Relaxed structures: Mn2FeCo

The amount of Ni in Mn2FeCo was varied, by putting it in place of one Co atom in cells of 32 and 16 atoms. In each cell the atoms and the lattice relaxed.

Ni substituting for Co in Mn2FeCo (P4mm), 12.5% Ni, spin-polarized, relaxed in PBE (VASP):
{"group": "I4mm", "cell": {"a": 7.955, "c": 11.585}, "sites": [["Co", "2a", 0, 0, 0.7524], ["Co", "4b", 0, 0.5, 0.2525], ["Co", "8c", 0.249, 0.249, 0.2527], ["Fe", "8d", 0, 0.2498, 0.874], ["Fe", "8d", 0, 0.2513, 0.3752], ["Mn", "2a", 0, 0, 0.0003], ["Mn", "2a", 0, 0, 0.499], ["Mn", "4b", 0, 0.5, 0.4999], ["Mn", "8c", 0.25, 0.25, 0.5003], ["Mn", "8d", 0, 0.2497, 0.6237], ["Mn", "8d", 0, 0.2517, 0.1224], ["Ni", "2a", 0, 0, 0.2501]]}

Ni substituting for Co in Mn2FeCo (P4mm), 25% Ni, spin-polarized, relaxed in PBE (VASP):
{"group": "I4mm", "cell": {"a": 5.628, "c": 11.599}, "sites": [["Co", "2a", 0, 0, 0.7524], ["Co", "4b", 0, 0.5, 0.2531], ["Fe", "8c", 0.2485, 0.2485, 0.8752], ["Mn", "2a", 0, 0, 0.0003], ["Mn", "2a", 0, 0, 0.4979], ["Mn", "4b", 0, 0.5, 0.0003], ["Mn", "8c", 0.2482, 0.2482, 0.623], ["Ni", "2a", 0, 0, 0.2498]]}
